Crystal record: TiTaMo6 (P4/mmm)

The starting structure is that of TiCo3 (Pm-3m), with Co replaced by Mo and half of the Ti replaced by Ta in one ordered arrangement.

How was it computed?
Structure relaxed by PBE in the program VASP. Relaxed separately: the machine-learned potential SevenNet-l3i5.

Computing times, on virtual CPUs of a shared server
Method | k-points | One run
PBE (VASP) | 9×9×6 | 3.1 min on 1 CPU
SCAN (VASP) | 9×9×6 | 6.2 min on 2 CPUs
SevenNet-l3i5 | n/a | under 1 s on 1 CPU
One run is the wall time to compute the 8-atom cell from scratch, at fixed geometry with those k-points, plus any analysis of its bands, orbitals and charges, which differs between methods.

The density of states is a broadened average over interpolated bands, and can be 20% or more from the value at the Fermi level itself. The k-mesh alone can make changes of about 3% in the density of states, so its trend here is hardly resolved.

What does the calculation predict?
Property | PBE | SevenNet-l3i5
Formation energy (eV/atom) | −0.117 | −0.140
Volume per atom (Å³) | 16.04 | 16.10
Bulk modulus (GPa) | n/a | 223
Density of states at E_F (states/eV per atom) | 0.58 | n/a

It has no band gap in PBE, and the states at the Fermi level are mainly Mo d.

What is known of its stability?
At 0 K, SevenNet-l3i5 finds no imaginary vibration in a supercell of 64 atoms.

Where are the atoms?
The crystal is tetragonal, P4/mmm (No. 123), with a = 4.493 Å, c = 6.356 Å. Its sites are Ti 1b (0, 0, 1/2); Mo 4i (0, 1/2, 0.252), 1c (1/2, 1/2, 0), 1d (1/2, 1/2, 1/2); Ta 1a (0, 0, 0).